Relaxed structures: GaAlAs2

The Al and Ga atoms of GaAlAs2 were arranged in different patterns on the sites that they share. All patterns used one cell of 12 atoms with 6 of these sites, and the atoms and the lattice relaxed.

GaAlAs2 (C222), relaxed in PBE (VASP):
{"group": "C222", "cell": {"a": 5.739, "b": 17.229, "c": 5.741}, "sites": [["Al", "2a", 0, 0, 0], ["Al", "4h", 0, 0.1667, 0.5], ["As", "4k", 0.25, 0.25, 0.7486], ["As", "8l", 0.2485, 0.0833, 0.2501], ["Ga", "2c", 0, 0.5, 0.5], ["Ga", "4g", 0, 0.3333, 0]]}

GaAlAs2 (C2), relaxed in PBE (VASP):
{"group": "C2", "cell": {"a": 5.742, "b": 17.217, "c": 5.742, "beta": 90.0}, "sites": [["Al", "2a", 0, 0, 0], ["Al", "2b", 0, 0.1664, 0.5], ["Al", "2b", 0, 0.5, 0.5], ["As", "4c", 0.2491, 0.2498, 0.7491], ["As", "4c", 0.2493, 0.083, 0.2507], ["As", "4c", 0.25, 0.9173, 0.7499], ["Ga", "2a", 0, 0.3334, 0], ["Ga", "2a", 0, 0.6667, 0], ["Ga", "2b", 0, 0.8334, 0.5]]}
